HfTi5Te18 (P1)

This crystal was derived from HfTe3 (P21/m) by replacing 83.3% of the Hf by Ti in an ordered pattern.

The geometry is from rVV10 (420 eV cutoff). Single-point runs followed with the hybrid HSE06+D3(BJ).

Computing times, on virtual CPUs of a shared AMD EPYC server
Method | k-points | One run
rVV10 | 5×3×3 | 2.7 min on 2 CPUs
r2SCAN+D3(BJ) | 5×3×3 | 89 s on 4 CPUs
HSE06+D3(BJ) | 5×3×3 | 2.2 min on 16 CPUs
HSE12s | 5×3×3 | 2.3 min on 16 CPUs
One run is the wall time to compute the 24-atom cell from scratch, at fixed geometry with those k-points, plus any analysis of its bands, orbitals and charges, which differs between methods.

HSE06+D3(BJ) tends to make a metal's bands too wide and its moments too large, so a GGA is often nearer to measurement. The density of states is a broadened average over interpolated bands, and can be 20% or more from the value at the Fermi level itself. The geometry comes from the rVV10 functional, which tends to make lattice constants too large, by up to about 3%.

The crystal is triclinic (P1). Its primitive cell in POSCAR format:
HfTi5Te18
1.0
-6.0188 3.8156 -0.0224
6.017 7.6284 0.0137
1.4062 -3.8072 -10.0012
Te Ti Hf
18 5 1
Direct
0.9351 0.9964 0.1778
0.2584 0.324 0.1705
0.6027 0.6686 0.1712
0.3958 0.3376 0.8244
0.7313 0.6713 0.8242
0.0642 0.0053 0.8248
0.5767 0.1611 0.163
0.9189 0.5036 0.1622
0.25 0.8352 0.168
0.7534 0.1642 0.8354
0.0871 0.4986 0.8338
0.4214 0.8312 0.8336
0.6062 0.3407 0.5517
0.9489 0.6831 0.5514
0.2766 0.0102 0.548
0.7241 0.9905 0.4542
0.0579 0.3227 0.4539
0.3932 0.6555 0.4531
0.9924 0.2122 0.6693
0.3281 0.5452 0.6688
0.6617 0.8788 0.6687
0.3366 0.1205 0.3307
0.0086 0.7881 0.3302
0.6708 0.4554 0.3308

Formation energy (eV/atom): rVV10 gives −0.454
Volume per atom (Å³): rVV10 gives 28.72
Density of states within 0.4 eV of E_F (states/eV per atom): rVV10 gives 0.41, HSE06+D3(BJ) gives 0.27

It has no band gap in rVV10, and the states at the Fermi level are mainly Te p and Ti d. It has none in HSE06+D3(BJ) or HSE12s either. r2SCAN+D3(BJ) in a DFT program disagrees on the formation energy, giving −0.602 eV/atom.